Relaxed structures: C4H8N2S2

Hydrostatic pressure was applied to C4H8N2S2. The atoms and the lattice relaxed at each pressure.

C4H8N2S2 (C2/c), relaxed in HSE06+D3 (VASP):
{"group": "C2/c", "cell": {"a": 12.385, "b": 4.721, "c": 10.838, "beta": 102.0}, "sites": [["C", "8f", 0.0869, 0.1277, 0.9005], ["C", "8f", 0.0901, 0.3584, 0.6846], ["H", "8f", 0.0468, 0.4394, 0.1633], ["H", "8f", 0.0748, 0.1977, 0.9923], ["H", "8f", 0.1253, 0.081, 0.4077], ["H", "8f", 0.1394, 0.3136, 0.6146], ["N", "8f", 0.0151, 0.1179, 0.6902], ["S", "8f", 0.1779, 0.3769, 0.8393]]}

C4H8N2S2 (C2/c), relaxed in rVV10 (our DFT code):
{"group": "C2/c", "cell": {"a": 12.216, "b": 4.72, "c": 10.605, "beta": 101.74}, "sites": [["C", "8f", 0.0905, 0.3572, 0.6787], ["C", "8f", 0.091, 0.122, 0.9037], ["H", "8f", 0.045, 0.441, 0.1575], ["H", "8f", 0.0807, 0.1913, 0.999], ["H", "8f", 0.1314, 0.0863, 0.4083], ["H", "8f", 0.1395, 0.3113, 0.6053], ["N", "8f", 0.0143, 0.1114, 0.687], ["S", "8f", 0.1834, 0.3816, 0.8373]]}

C4H8N2S2 (C2/c), relaxed in r2SCAN+D3(BJ) (our DFT code):
{"group": "C2/c", "cell": {"a": 12.083, "b": 4.759, "c": 10.57, "beta": 101.62}, "sites": [["C", "8f", 0.0899, 0.1218, 0.9032], ["C", "8f", 0.0905, 0.3554, 0.6806], ["H", "8f", 0.0438, 0.4471, 0.1599], ["H", "8f", 0.0785, 0.1891, 0.998], ["H", "8f", 0.1303, 0.0835, 0.4081], ["H", "8f", 0.14, 0.3138, 0.6073], ["N", "8f", 0.0151, 0.1118, 0.6879], ["S", "8f", 0.1825, 0.3768, 0.8385]]}

C4H8N2S2 (C2/c), relaxed in r2SCAN+rVV10 (our DFT code):
{"group": "C2/c", "cell": {"a": 12.032, "b": 4.749, "c": 10.561, "beta": 101.53}, "sites": [["C", "8f", 0.089, 0.1221, 0.9041], ["C", "8f", 0.0914, 0.3568, 0.6816], ["H", "8f", 0.0445, 0.445, 0.1611], ["H", "8f", 0.0766, 0.1905, 0.9986], ["H", "8f", 0.1296, 0.084, 0.4097], ["H", "8f", 0.1417, 0.3162, 0.6084], ["N", "8f", 0.0158, 0.1121, 0.6881], ["S", "8f", 0.1832, 0.3769, 0.8401]]}

C4H8N2S2 (C2/c), at 2 GPa, relaxed in HSE06+D3 (VASP):
{"group": "C2/c", "cell": {"a": 11.778, "b": 4.613, "c": 10.251, "beta": 100.51}, "sites": [["C", "8f", 0.0902, 0.361, 0.6751], ["C", "8f", 0.0945, 0.1219, 0.9032], ["H", "8f", 0.0431, 0.4343, 0.1559], ["H", "8f", 0.0847, 0.1878, 0.0022], ["H", "8f", 0.1349, 0.0907, 0.4057], ["H", "8f", 0.1398, 0.3196, 0.5973], ["N", "8f", 0.0142, 0.112, 0.6856], ["S", "8f", 0.185, 0.3825, 0.8332]]}

C4H8N2S2 (C2/c), at 2 GPa, relaxed in rVV10 (our DFT code):
{"group": "C2/c", "cell": {"a": 11.815, "b": 4.615, "c": 10.238, "beta": 100.79}, "sites": [["C", "8f", 0.0909, 0.3628, 0.6738], ["C", "8f", 0.0951, 0.1195, 0.906], ["H", "8f", 0.0427, 0.4324, 0.1546], ["H", "8f", 0.0854, 0.1869, 0.0055], ["H", "8f", 0.1367, 0.0931, 0.408], ["H", "8f", 0.1405, 0.3208, 0.5956], ["N", "8f", 0.0142, 0.1087, 0.6842], ["S", "8f", 0.188, 0.387, 0.8347]]}

C4H8N2S2 (C2/c), at 2 GPa, relaxed in r2SCAN+D3(BJ) (our DFT code):
{"group": "C2/c", "cell": {"a": 11.625, "b": 4.635, "c": 10.173, "beta": 100.34}, "sites": [["C", "8f", 0.0913, 0.3617, 0.6748], ["C", "8f", 0.0944, 0.1193, 0.9053], ["H", "8f", 0.0419, 0.4371, 0.1562], ["H", "8f", 0.0837, 0.1843, 0.0048], ["H", "8f", 0.1362, 0.091, 0.407], ["H", "8f", 0.1419, 0.3232, 0.5963], ["N", "8f", 0.0151, 0.1094, 0.6849], ["S", "8f", 0.1877, 0.384, 0.8351]]}

C4H8N2S2 (C2/c), at 2 GPa, relaxed in r2SCAN+rVV10 (our DFT code):
{"group": "C2/c", "cell": {"a": 11.597, "b": 4.639, "c": 10.16, "beta": 100.23}, "sites": [["C", "8f", 0.0914, 0.362, 0.6746], ["C", "8f", 0.0946, 0.1191, 0.9054], ["H", "8f", 0.0416, 0.4368, 0.1561], ["H", "8f", 0.0837, 0.1839, 0.0052], ["H", "8f", 0.1366, 0.0913, 0.4069], ["H", "8f", 0.1422, 0.324, 0.5958], ["N", "8f", 0.0152, 0.1093, 0.6847], ["S", "8f", 0.1881, 0.3842, 0.8351]]}

C4H8N2S2 (C2/c), at 4 GPa, relaxed in HSE06+D3 (VASP):
{"group": "C2/c", "cell": {"a": 11.471, "b": 4.538, "c": 9.991, "beta": 100.01}, "sites": [["C", "8f", 0.0904, 0.3644, 0.6715], ["C", "8f", 0.0981, 0.1193, 0.9048], ["H", "8f", 0.0409, 0.4292, 0.1534], ["H", "8f", 0.089, 0.1831, 0.0071], ["H", "8f", 0.1397, 0.0962, 0.405], ["H", "8f", 0.1406, 0.3255, 0.5904], ["N", "8f", 0.0139, 0.1092, 0.6835], ["S", "8f", 0.1886, 0.3868, 0.8315]]}

C4H8N2S2 (C2/c), at 4 GPa, relaxed in rVV10 (our DFT code):
{"group": "C2/c", "cell": {"a": 11.543, "b": 4.566, "c": 9.991, "beta": 100.16}, "sites": [["C", "8f", 0.0905, 0.3659, 0.6697], ["C", "8f", 0.0987, 0.1183, 0.9069], ["H", "8f", 0.0402, 0.4289, 0.1515], ["H", "8f", 0.0899, 0.1823, 0.0098], ["H", "8f", 0.1407, 0.3263, 0.5881], ["H", "8f", 0.1414, 0.0957, 0.4061], ["N", "8f", 0.0139, 0.1071, 0.6821], ["S", "8f", 0.1904, 0.3926, 0.8322]]}

C4H8N2S2 (C2/c), at 4 GPa, relaxed in r2SCAN+D3(BJ) (our DFT code):
{"group": "C2/c", "cell": {"a": 11.356, "b": 4.57, "c": 9.93, "beta": 99.67}, "sites": [["C", "8f", 0.0913, 0.3653, 0.6709], ["C", "8f", 0.0977, 0.1179, 0.9064], ["H", "8f", 0.0398, 0.4322, 0.1532], ["H", "8f", 0.0878, 0.1801, 0.0091], ["H", "8f", 0.1406, 0.0948, 0.4055], ["H", "8f", 0.1425, 0.3287, 0.5893], ["N", "8f", 0.0149, 0.1077, 0.6828], ["S", "8f", 0.1904, 0.3896, 0.8329]]}

C4H8N2S2 (C2/c), at 4 GPa, relaxed in r2SCAN+rVV10 (our DFT code):
{"group": "C2/c", "cell": {"a": 11.334, "b": 4.578, "c": 9.919, "beta": 99.59}, "sites": [["C", "8f", 0.0913, 0.3654, 0.6705], ["C", "8f", 0.098, 0.1177, 0.9063], ["H", "8f", 0.0394, 0.4324, 0.1529], ["H", "8f", 0.0881, 0.1795, 0.0094], ["H", "8f", 0.1411, 0.0947, 0.405], ["H", "8f", 0.1426, 0.3292, 0.5885], ["N", "8f", 0.0149, 0.1077, 0.6827], ["S", "8f", 0.1906, 0.3901, 0.8326]]}

C4H8N2S2 (C2/c), at 6 GPa, relaxed in HSE06+D3 (VASP):
{"group": "C2/c", "cell": {"a": 11.233, "b": 4.499, "c": 9.775, "beta": 99.46}, "sites": [["C", "8f", 0.0902, 0.3671, 0.6679], ["C", "8f", 0.1012, 0.1182, 0.9057], ["H", "8f", 0.0387, 0.4264, 0.1507], ["H", "8f", 0.093, 0.1786, 0.011], ["H", "8f", 0.1409, 0.3303, 0.5838], ["H", "8f", 0.1438, 0.0983, 0.4033], ["N", "8f", 0.0137, 0.1079, 0.6817], ["S", "8f", 0.1908, 0.3921, 0.8295]]}

C4H8N2S2 (C2/c), at 6 GPa, relaxed in rVV10 (our DFT code):
{"group": "C2/c", "cell": {"a": 11.344, "b": 4.523, "c": 9.822, "beta": 99.77}, "sites": [["C", "8f", 0.0905, 0.3684, 0.6672], ["C", "8f", 0.1011, 0.1174, 0.9077], ["H", "8f", 0.0385, 0.4258, 0.1497], ["H", "8f", 0.0926, 0.1792, 0.0128], ["H", "8f", 0.1411, 0.3307, 0.5835], ["H", "8f", 0.1445, 0.0981, 0.4052], ["N", "8f", 0.0138, 0.1058, 0.6807], ["S", "8f", 0.1923, 0.3966, 0.831]]}

C4H8N2S2 (C2/c), at 6 GPa, relaxed in r2SCAN+D3(BJ) (our DFT code):
{"group": "C2/c", "cell": {"a": 11.158, "b": 4.526, "c": 9.743, "beta": 99.22}, "sites": [["C", "8f", 0.091, 0.3678, 0.6676], ["C", "8f", 0.1007, 0.117, 0.907], ["H", "8f", 0.0377, 0.4292, 0.1505], ["H", "8f", 0.0916, 0.1764, 0.0123], ["H", "8f", 0.1425, 0.3328, 0.5834], ["H", "8f", 0.1445, 0.0968, 0.4036], ["N", "8f", 0.0145, 0.1064, 0.6812], ["S", "8f", 0.1921, 0.3948, 0.8308]]}

C4H8N2S2 (C2/c), at 6 GPa, relaxed in r2SCAN+rVV10 (our DFT code):
{"group": "C2/c", "cell": {"a": 11.143, "b": 4.532, "c": 9.742, "beta": 99.18}, "sites": [["C", "8f", 0.091, 0.368, 0.6674], ["C", "8f", 0.1009, 0.117, 0.907], ["H", "8f", 0.0374, 0.4292, 0.1504], ["H", "8f", 0.0917, 0.1762, 0.0125], ["H", "8f", 0.1427, 0.3331, 0.583], ["H", "8f", 0.1449, 0.0967, 0.4034], ["N", "8f", 0.0145, 0.1065, 0.6811], ["S", "8f", 0.1924, 0.3952, 0.8307]]}
